Relaxed structures: SiO2

Shear strain was applied to SiO2 between [100] and [010]. The strain is the decrease of the right angle between them, in hundredths of a radian. Only the atoms relaxed in the strained cells.

SiO2 (P21), relaxed in r2SCAN (VASP):
{"group": "P2_1", "cell": {"a": 4.944, "b": 8.212, "c": 5.061, "beta": 119.17}, "sites": [["O", "2a", 0.0584, 0.0145, 0.4368], ["O", "2a", 0.1545, 0.3131, 0.3096], ["O", "2a", 0.1873, 0.0637, 0.998], ["O", "2a", 0.3803, 0.611, 0.4404], ["Si", "2a", 0.0742, 0.5002, 0.3294], ["Si", "2a", 0.2538, 0.1259, 0.3266]]}

SiO2 (P21), relaxed in r2SCAN+D3(BJ) (VASP):
{"group": "P2_1", "cell": {"a": 4.86, "b": 8.097, "c": 5.02, "beta": 118.9}, "sites": [["O", "2a", 0.0726, 0.0075, 0.4329], ["O", "2a", 0.1514, 0.3131, 0.3032], ["O", "2a", 0.2139, 0.0635, 0.9987], ["O", "2a", 0.3615, 0.6182, 0.4351], ["Si", "2a", 0.0584, 0.5, 0.3273], ["Si", "2a", 0.268, 0.1261, 0.3255]]}

SiO2 (P21), relaxed in MS0 (VASP):
{"group": "P2_1", "cell": {"a": 5.01, "b": 8.283, "c": 5.098, "beta": 119.43}, "sites": [["O", "2a", 0.0505, 0.0209, 0.4457], ["O", "2a", 0.1578, 0.3131, 0.3158], ["O", "2a", 0.1626, 0.0632, 0.9997], ["O", "2a", 0.3956, 0.6051, 0.4464], ["Si", "2a", 0.0869, 0.5003, 0.3296], ["Si", "2a", 0.2424, 0.1258, 0.3291]]}

SiO2 (P21), relaxed in HSE06 (VASP):
{"group": "P2_1", "cell": {"a": 5.043, "b": 8.351, "c": 5.107, "beta": 119.59}, "sites": [["O", "2a", 0.0345, 0.0266, 0.4441], ["O", "2a", 0.1485, 0.0632, 0.9996], ["O", "2a", 0.1587, 0.3131, 0.3177], ["O", "2a", 0.4099, 0.5994, 0.4448], ["Si", "2a", 0.0981, 0.5004, 0.3301], ["Si", "2a", 0.2317, 0.1257, 0.3295]]}

SiO2 (P21), relaxed in LDA (SIESTA):
{"group": "P2_1", "cell": {"a": 4.566, "b": 7.815, "c": 4.875, "beta": 117.71}, "sites": [["O", "2a", 0.0953, 0.8634, 0.4099], ["O", "2a", 0.1347, 0.1869, 0.271], ["O", "2a", 0.2906, 0.9384, 0.9951], ["O", "2a", 0.3193, 0.5091, 0.4182], ["Si", "2a", 0.0195, 0.373, 0.3228], ["Si", "2a", 0.2999, 0.0008, 0.316]]}

SiO2 (P21), +1.5% shear strain between [100] and [010], relaxed in r2SCAN (VASP):
12
Lattice="4.9425 0.037 0.0008 0.0617 8.2089 0 -2.4765 -0.0185 4.4189" pbc="T T T"
O 0.934 0.48 0.02
O 4.047 4.686 0.004
O 0.02 2.57 1.333
Si -0.415 4.108 1.444
Si 0.451 1.032 1.457
O 0.824 5.016 1.94
O -0.791 0.13 1.955
O 1.677 0.939 2.5
O 3.298 4.242 2.484
Si 2.058 5.158 2.966
O 2.517 6.693 3.018
Si 2.977 8.228 2.979

SiO2 (P21), +1.5% shear strain between [100] and [010], relaxed in PBEsol (VASP):
12
Lattice="5.0077 0.0376 0.0005 0.0625 8.3368 0 -2.5094 -0.0188 4.4318" pbc="T T T"
O 0.87 0.483 0.022
O 4.176 4.763 0.005
O 0.02 2.61 1.342
Si 0.392 1.048 1.464
Si -0.356 4.172 1.452
O 0.923 5.043 1.934
O -0.889 0.183 1.95
O 1.612 0.908 2.522
O 3.429 4.355 2.507
Si 2.151 5.237 2.971
O 2.55 6.797 3.009
Si 2.951 8.357 2.984

SiO2 (P21), +1.5% shear strain between [100] and [010], relaxed in r2SCAN+D3(BJ) (VASP):
12
Lattice="4.8571 0.0365 0.0019 0.0606 8.0918 0 -2.4327 -0.0183 4.395" pbc="T T T"
O 1.048 0.478 0.015
O 3.847 4.619 0.007
O 0.019 2.533 1.301
Si 0.518 1.019 1.44
Si -0.482 4.048 1.433
O -0.693 0.066 1.921
O 0.727 5.004 1.913
O 1.732 0.982 2.501
O 3.159 4.123 2.493
Si 1.949 5.087 2.961
O 2.474 6.598 3.034
Si 3.001 8.108 2.968

SiO2 (P21), +1.5% shear strain between [100] and [010], relaxed in MS0 (VASP):
12
Lattice="5.0085 0.0373 0.0028 0.0625 8.2777 0 -2.5078 -0.0187 4.4406" pbc="T T T"
O 0.819 0.485 0.015
O 4.228 4.733 0.014
O 0.018 2.591 1.364
Si 0.397 1.04 1.465
Si -0.36 4.143 1.463
O -0.857 0.179 1.996
O 0.893 5.004 1.994
O 1.645 0.897 2.472
O 3.399 4.324 2.471
Si 2.148 5.201 2.981
O 2.553 6.749 3.003
Si 2.958 8.297 2.983

SiO2 (P21), +1.5% shear strain between [100] and [010], relaxed in HSE06 (VASP):
12
Lattice="5.0414 0.0376 0.0008 0.063 8.3491 0 -2.5261 -0.0189 4.4396" pbc="T T T"
O 0.752 0.482 0.018
O 4.327 4.78 0.013
O 0.015 2.613 1.362
Si 0.341 1.049 1.467
Si -0.306 4.178 1.463
O -0.944 0.233 1.99
O 0.981 4.992 1.983
O 1.575 0.862 2.483
O 3.504 4.409 2.481
Si 2.855 0.021 2.98
Si 2.219 5.244 2.976
O 2.566 6.808 2.986

SiO2 (P21), +1.5% shear strain between [100] and [010], relaxed in LDA (SIESTA):
12
Lattice="4.5644 0.0352 0.0013 0.057 7.814 0 -2.2866 -0.0176 4.314" pbc="T T T"
O 1.342 0.47 0.012
O 3.258 4.455 0.006
O 0.019 2.447 1.145
Si 0.652 0.992 1.383
Si -0.619 3.901 1.379
O 0.529 4.97 1.79
O -0.442 7.74 1.793
O 1.779 1.08 2.539
O 2.815 3.847 2.533
Si 1.666 4.918 2.937
Si 2.986 7.823 2.942
O 2.327 6.37 3.121

SiO2 (P21), +3% shear strain between [100] and [010], relaxed in r2SCAN (VASP):
12
Lattice="4.9425 0.074 0.0008 0.1234 8.2089 0 -2.4765 -0.0371 4.4189" pbc="T T T"
O 0.931 0.449 0.03
O 4.089 4.755 0.016
O 0.043 2.571 1.298
Si -0.377 4.11 1.446
Si 0.451 1.031 1.457
O -0.797 0.142 1.961
O 0.865 5.009 1.95
O 1.668 0.954 2.512
O 3.342 4.258 2.495
Si 2.102 5.178 2.969
O 2.571 6.71 2.986
Si 3.034 8.244 2.98

SiO2 (P21), +3% shear strain between [100] and [010], relaxed in PBEsol (VASP):
12
Lattice="5.0077 0.0751 0.0005 0.1251 8.3368 0 -2.5094 -0.0376 4.4318" pbc="T T T"
O 0.865 0.446 0.036
O 4.219 4.838 0.019
O 0.039 2.61 1.3
Si 0.392 1.047 1.465
Si -0.318 4.173 1.453
O 0.966 5.031 1.945
O -0.893 0.195 1.962
O 1.606 0.93 2.534
O 3.475 4.37 2.519
Si 2.195 5.257 2.973
O 2.601 6.816 2.97
Si 3.009 8.375 2.986

SiO2 (P21), +3% shear strain between [100] and [010], relaxed in r2SCAN+D3(BJ) (VASP):
12
Lattice="4.8571 0.0729 0.0019 0.1213 8.0918 0 -2.4327 -0.0365 4.395" pbc="T T T"
O 1.048 0.448 0.027
O 3.885 4.685 0.017
O 0.039 2.533 1.268
Si 0.521 1.017 1.442
Si -0.447 4.049 1.434
O -0.693 0.073 1.93
O 0.765 4.998 1.921
O 1.728 1.001 2.512
O 3.2 4.14 2.502
Si 1.989 5.106 2.962
O 2.524 6.616 3.003
Si 3.059 8.125 2.97

SiO2 (P21), +3% shear strain between [100] and [010], relaxed in MS0 (VASP):
12
Lattice="5.0085 0.0746 0.0028 0.1251 8.2777 0.0001 -2.5078 -0.0374 4.4406" pbc="T T T"
O 0.815 0.45 0.025
O 4.271 4.809 0.029
O 0.035 2.591 1.322
Si 0.397 1.038 1.464
Si -0.321 4.145 1.466
O -0.86 0.189 2.004
O 0.937 4.99 2.006
O 1.638 0.919 2.482
O 3.447 4.341 2.488
Si 2.192 5.221 2.985
O 2.602 6.768 2.965
Si 3.016 8.315 2.983

SiO2 (P21), +3% shear strain between [100] and [010], relaxed in HSE06 (VASP):
12
Lattice="5.0414 0.0752 0.0008 0.1259 8.3491 0 -2.5261 -0.0377 4.4396" pbc="T T T"
O 0.745 0.443 0.03
O 4.374 4.86 0.031
O 0.032 2.612 1.317
Si 0.339 1.048 1.466
Si -0.265 4.179 1.466
O -0.95 0.247 2.001
O 1.029 4.973 1.997
O 1.566 0.884 2.495
O 3.554 4.425 2.5
O 2.616 6.827 2.942
Si 2.266 5.264 2.98
Si 2.974 8.388 2.979

SiO2 (P21), +3% shear strain between [100] and [010], relaxed in LDA (SIESTA):
12
Lattice="4.5644 0.0704 0.0013 0.114 7.814 0 -2.2866 -0.0353 4.314" pbc="T T T"
O 1.343 0.449 0.02
O 3.292 4.51 0.014
O 0.033 2.445 1.121
Si 0.656 0.99 1.385
Si -0.587 3.902 1.38
O 0.563 4.967 1.793
O -0.38 7.739 1.801
O 1.78 1.1 2.543
O 2.854 3.867 2.54
Si 1.701 4.938 2.94
Si 3.043 7.84 2.944
O 2.369 6.39 3.097

SiO2 (P21), +4.5% shear strain between [100] and [010], relaxed in r2SCAN (VASP):
12
Lattice="4.9425 0.1109 0.0008 0.1851 8.2089 0 -2.4765 -0.0556 4.4189" pbc="T T T"
O 0.926 0.416 0.043
O 4.131 4.823 0.026
O 0.06 2.57 1.262
Si -0.338 4.111 1.446
Si 0.451 1.029 1.458
O -0.799 0.149 1.973
O 0.908 4.998 1.957
O 1.663 0.976 2.523
O 3.388 4.278 2.506
Si 2.144 5.198 2.97
O 2.618 6.73 2.953
Si 3.091 8.262 2.983

SiO2 (P21), +4.5% shear strain between [100] and [010], relaxed in PBEsol (VASP):
12
Lattice="5.0077 0.1127 0.0005 0.1876 8.3368 0 -2.5094 -0.0565 4.4318" pbc="T T T"
O 4.269 4.912 0.032
O 0.855 0.408 0.05
O 0.062 2.61 1.257
Si 0.388 1.046 1.466
Si -0.274 4.174 1.453
O -0.906 0.215 1.972
O 1.016 5.015 1.955
O 3.527 4.388 2.532
O 1.59 0.947 2.55
O 2.654 6.834 2.93
Si 2.244 5.277 2.975
Si 3.061 8.393 2.989

SiO2 (P21), +4.5% shear strain between [100] and [010], relaxed in r2SCAN+D3(BJ) (VASP):
12
Lattice="4.8571 0.1094 0.0019 0.1819 8.0918 0.0001 -2.4327 -0.0548 4.395" pbc="T T T"
O 1.045 0.421 0.036
O 3.925 4.749 0.027
O 0.061 2.534 1.236
Si 0.522 1.016 1.442
Si -0.41 4.051 1.435
O -0.697 0.081 1.936
O 0.803 4.994 1.93
O 1.721 1.017 2.521
O 3.242 4.157 2.51
Si 2.03 5.126 2.964
O 2.576 6.633 2.976
Si 3.117 8.141 2.972

SiO2 (P21), +4.5% shear strain between [100] and [010], relaxed in MS0 (VASP):
12
Lattice="5.0085 0.1119 0.0028 0.1876 8.2777 0.0001 -2.5078 -0.0561 4.4406" pbc="T T T"
O 0.805 0.412 0.04
O 4.32 4.883 0.041
O 0.055 2.591 1.279
Si 0.391 1.037 1.465
Si -0.276 4.146 1.464
O -0.873 0.207 2.016
O 0.99 4.972 2.014
O 1.623 0.937 2.499
O 3.502 4.361 2.502
O 2.652 6.787 2.927
Si 2.241 5.24 2.986
Si 3.068 8.333 2.987

SiO2 (P21), +4.5% shear strain between [100] and [010], relaxed in HSE06 (VASP):
12
Lattice="5.0414 0.1128 0.0008 0.1888 8.3491 0 -2.5261 -0.0566 4.4396" pbc="T T T"
O 0.731 0.402 0.047
O 4.427 4.937 0.043
O 0.054 2.613 1.27
Si 0.331 1.047 1.467
Si -0.217 4.18 1.464
O -0.968 0.271 2.013
O 1.084 4.953 2.007
O 1.546 0.901 2.514
O 3.611 4.445 2.513
O 2.669 6.845 2.901
Si 2.318 5.283 2.981
Si 3.024 8.406 2.983

SiO2 (P21), +4.5% shear strain between [100] and [010], relaxed in LDA (SIESTA):
12
Lattice="4.5644 0.1056 0.0013 0.171 7.814 0 -2.2866 -0.0529 4.314" pbc="T T T"
O 1.343 0.427 0.028
O 3.328 4.568 0.022
O 0.052 2.446 1.096
Si 0.659 0.989 1.387
Si -0.555 3.904 1.383
O 0.597 4.966 1.799
O -0.322 7.742 1.805
O 1.776 1.116 2.55
O 2.891 3.884 2.546
Si 1.739 4.956 2.942
Si 3.098 7.856 2.947
O 2.418 6.407 3.072
